Trigonal Cd2Hg5Se7 from first principles

This crystal was modelled from Cd2Hg5Te7 (R3m; itself made from HgTe by substitution) by replacing Te by Se.

Method
VASP relaxed the cell in PBEsol, with PBE PAW potentials (Se, Cd, Hg), a 450 eV cutoff, Gaussian smearing of 0.02 eV. A copy was also relaxed with the machine-learned potential PET-MAD-S 1.6 and r2SCAN (VASP).

Computing times, on virtual CPUs of a shared server
Method | k-points | One run
PBEsol (VASP) | 7×7×7 | 4 min on 4 CPUs
r2SCAN (VASP) | 7×7×7 | 12 min on 16 CPUs
PET-MAD-S 1.6 | n/a | under 1 s on 1 CPU
One run is the wall time to compute the 14-atom cell from scratch, at fixed geometry with those k-points, plus any analysis of its bands, orbitals and charges, which differs between methods.

Structure
The crystal is trigonal (R3m). Its primitive cell in extended XYZ format, in Å:
14
Lattice="2.169 3.7568 0 -2.169 3.7568 0 0 -2.5046 24.7377" pbc="T T T"
Cd 0 2.505 17.665
Cd 0 0 10.625
Se 0 5.009 22.072
Se 0 0 18.514
Se 0 2.505 15.022
Se 0 5.009 11.471
Se 0 0 7.98
Se 0 2.505 4.436
Se 0 5.009 0.886
Hg 0 5.009 24.73
Hg 0 0 21.176
Hg 0 5.009 14.132
Hg 0 2.505 7.094
Hg 0 5.009 3.546

Cd has 4 Se at 2.64 to 2.65 Å; Hg has 4 Se at 2.66 Å.

Properties
Method | Formation energy (eV/atom) | Volume per atom (Å³) | Bulk modulus (GPa)
PBEsol | −0.300 | 28.80 | n/a
PET-MAD-S 1.6 | −0.402 | 29.53 | 47
r2SCAN | n/a | 29.46 | n/a

It has no band gap in PBEsol.

Stability
At 0 K, PET-MAD-S 1.6 finds no imaginary vibration in a supercell of 56 atoms.